Relaxed structures: GeSb2Se4

One point defect at a time was put into GeSb2Se4: Ge vacancy; Ge-on-Se antisite (next to 3 Ge and 3 Se). The perfect cell has 28 atoms. Its lattice was held, and the atoms relaxed.

GeSb2Se4 (R-3m), relaxed in LDA (CP2K):
{"group": "R-3m", "cell": {"a": 3.892, "c": 37.168}, "sites": [["Ge", "3a", 0, 0, 0], ["Sb", "6c", 0, 0, 0.1355], ["Se", "6c", 0, 0, 0.2937], ["Se", "6c", 0, 0, 0.4241]]}

A neutral Ge vacancy in GeSb2Se4 (R-3m), 28-atom cell, relaxed in PBEsol (VASP):
27
Lattice="7.735 0 0 -3.8675 -6.6987 0 3.8675 2.2329 -12.6744" pbc="T T T"
Ge 5.786 -1.125 -12.644
Se 5.867 -3.36 -11.314
Se 3.891 0.062 -11.314
Se 2.047 -3.284 -11.207
Se 7.762 0.016 -11.161
Se 3.782 -2.282 -9.819
Se 7.682 -2.305 -8.965
Se 5.712 1.107 -8.965
Se 9.652 1.107 -9.025
Sb 3.832 -4.304 -7.635
Sb 2.056 -1.228 -7.635
Sb 5.627 -1.217 -7.575
Sb -0.055 -4.497 -7.111
Sb 7.698 -0.021 -5.555
Sb 2.042 -3.287 -5.106
Sb 5.596 -3.286 -5.064
Sb 3.82 -0.209 -5.064
Se -1.983 -5.61 -3.696
Se 1.939 -5.63 -3.712
Se -0.039 -2.205 -3.712
Se 3.762 -2.294 -2.828
Se 0.04 -4.443 -1.529
Se 3.893 -4.382 -1.443
Se 2.018 -1.136 -1.443
Se 5.944 -1.034 -1.31
Ge 5.861 -3.243 -0.015
Ge 3.99 -0.002 -0.015

A neutral Ge-on-Se antisite (next to 3 Ge and 3 Se) in GeSb2Se4 (R-3m), 28-atom cell, relaxed in PBEsol (VASP):
{"group": "R3m", "cell": {"a": 7.735, "c": 38.023}, "sites": [["Ge", "3a", 0, 0, 0.0018], ["Ge", "3a", 0, 0, 0.7127], ["Ge", "9b", 0.1672, 0.3344, 0.3337], ["Sb", "3a", 0, 0, 0.1428], ["Sb", "3a", 0, 0, 0.8671], ["Sb", "9b", 0.1668, 0.3336, 0.194], ["Sb", "9b", 0.1754, 0.3509, 0.4674], ["Se", "3a", 0, 0, 0.2984], ["Se", "3a", 0, 0, 0.429], ["Se", "3a", 0, 0, 0.5755], ["Se", "9b", 0.0016, 0.5008, 0.2964], ["Se", "9b", 0.0159, 0.5079, 0.4191], ["Se", "9b", 0.1667, 0.3335, 0.0409], ["Se", "9b", 0.1683, 0.3366, 0.9061]]}

A neutral Ge-on-Se antisite (next to 3 Ge and 3 Se) in GeSb2Se4 (R-3m), 28-atom cell, relaxed in LDA (CP2K):
{"group": "R3m", "cell": {"a": 7.783, "c": 37.168}, "sites": [["Ge", "3a", 0, 0, 0.2874], ["Ge", "3a", 0, 0, 0.9986], ["Ge", "9b", 0.0001, 0.5001, 0.9998], ["Sb", "3a", 0, 0, 0.1333], ["Sb", "3a", 0, 0, 0.8574], ["Sb", "9b", 0.0113, 0.5056, 0.8654], ["Sb", "9b", 0.168, 0.336, 0.4726], ["Se", "3a", 0, 0, 0.4246], ["Se", "3a", 0, 0, 0.5725], ["Se", "3a", 0, 0, 0.7025], ["Se", "9b", 0.0011, 0.5006, 0.4265], ["Se", "9b", 0.1673, 0.3345, 0.6256], ["Se", "9b", 0.1683, 0.3367, 0.0375], ["Se", "9b", 0.1753, 0.3506, 0.9138]]}
